Relaxed structures: TiPt

Films of TiPt with (001) faces were cut to different thicknesses. Each has the bulk's composition, and bare surfaces. Indices refer to the conventional cell of the ordered crystal (Pnma). On the hexagonal axes of the simpler crystal in which Ti and Pt aren't told apart, (001) is of the type {11-20}. The in-plane lattice was held at the bulk's, and all atoms relaxed.

The (001) surface of TiPt (Pnma), 5.4 Å film, relaxed in PBEsol (VASP):
8
Lattice="5.0572 0 0 0 4.433 0 0 0 17.1685" pbc="T T F"
Pt 1.84 3.325 6.724
Ti 0.688 1.108 6.792
Pt 3.149 1.108 7.797
Ti 4.437 3.325 7.888
Ti 1.909 3.325 9.28
Pt 0.621 1.108 9.372
Ti 3.216 1.108 10.377
Pt 4.369 3.325 10.445

The (001) surface of TiPt (Pnma), 8.2 Å film, relaxed in PBEsol (VASP):
12
Lattice="5.0572 0 0 0 4.433 0 0 0 19.8892" pbc="T T F"
Ti 0.611 1.108 6.69
Pt 1.769 3.325 6.723
Pt 3.013 1.108 7.846
Ti 4.356 3.325 7.897
Pt 0.463 1.108 9.252
Ti 1.854 3.325 9.357
Ti 3.203 1.108 10.532
Pt 4.594 3.325 10.637
Ti 0.701 1.108 11.992
Pt 2.044 3.325 12.043
Pt 3.289 1.108 13.166
Ti 4.446 3.325 13.2

The (001) surface of TiPt (Pnma), 10.9 Å film, relaxed in PBEsol (VASP):
16
Lattice="5.0572 0 0 0 4.433 0 0 0 22.6099" pbc="T T F"
Ti 0.658 1.108 6.701
Pt 1.823 3.325 6.689
Pt 3.057 1.108 7.852
Ti 4.398 3.325 7.901
Pt 0.5 1.108 9.256
Ti 1.888 3.325 9.283
Ti 3.242 1.108 10.539
Pt 4.661 3.325 10.658
Pt 2.132 3.325 11.951
Ti 0.713 1.108 12.071
Ti 4.417 3.325 13.327
Pt 3.029 1.108 13.353
Ti 1.87 3.325 14.709
Pt 0.529 1.108 14.758
Ti 3.187 1.108 15.909
Pt 4.352 3.325 15.921
